Tetragonal Ti2Ru2Co2ZnAl from first principles

This crystal was derived from Ti2Ir2Co2ZnAl (P-4m2) by replacing Ir by Ru.

Method
r2SCAN: meta-GGA DFT (our DFT code), gave the structure
PBEsol: plane-wave DFT (our DFT code), relaxed for itself
PBEsol+SOC: plane-wave DFT (VASP), at the r2SCAN geometry
SevenNet-0: machine-learned potential, relaxed for itself

Computing times, on virtual CPUs of a shared AMD EPYC server
Method | k-points | One run
r2SCAN (our DFT code) | 9×9×6 | 82 s on 1 CPU
PBEsol (our DFT code) | 9×9×6 | 55 s on 1 CPU
PBEsol+SOC (VASP) | 9×9×6 | not given
MS0 (VASP) | 9×9×6 | not given
r2SCAN+rVV10 (our DFT code) | 9×9×6 | 50 s on 1 CPU
SevenNet-0 | n/a | under 1 s on 1 CPU
One run is the wall time to compute the 8-atom cell from scratch, at fixed geometry with those k-points, plus any analysis of its bands, orbitals and charges, which differs between methods.

The properties listed below are for a state with no moment on Co. The density of states is a broadened average over interpolated bands, and can be 20% or more from the value at the Fermi level itself.

Properties
Property | r2SCAN | PBEsol | PBEsol+SOC | SevenNet-0
Formation energy (eV/atom) | −0.533 | −0.530 | n/a | −0.587
Volume per atom (Å³) | 12.96 | 12.78 | n/a | 13.37
Bulk modulus (GPa) | 210 | 212 | n/a | 202
Density of states at E_F (states/eV per atom) | 0.66 | 0.74 | 0.75 | n/a
Shear modulus (GPa) | 96 | 93 | n/a | 55
Debye temperature from elasticity (K) | 487 | 479 | n/a | 374
Highest phonon at Γ (cm⁻¹) | n/a | 370 | n/a | 312

It has no band gap in r2SCAN, and the states at the Fermi level are mainly Co d, Ru d and Ti d. The hybrid HSE06 in our DFT code has no result, as its electronic state failed the program's own checks.

Stability
At 0 K, PBEsol finds no imaginary vibration at the zone centre.

Structure
data_Ti2Ru2Co2ZnAl
_symmetry_space_group_name_H-M 'P-4m2'
_symmetry_Int_Tables_number 115
_cell_length_a 4.183
_cell_length_b 4.183
_cell_length_c 5.924
_cell_angle_alpha 90
_cell_angle_beta 90
_cell_angle_gamma 90
loop_
_atom_site_label
_atom_site_fract_x
_atom_site_fract_y
_atom_site_fract_z
Al1 0 0 0.5
Ti1 0 0 0
Ti2 0.5 0.5 0.5
Co1 0 0.5 0.2524
Zn1 0.5 0.5 0
Ru1 0.5 0 0.2533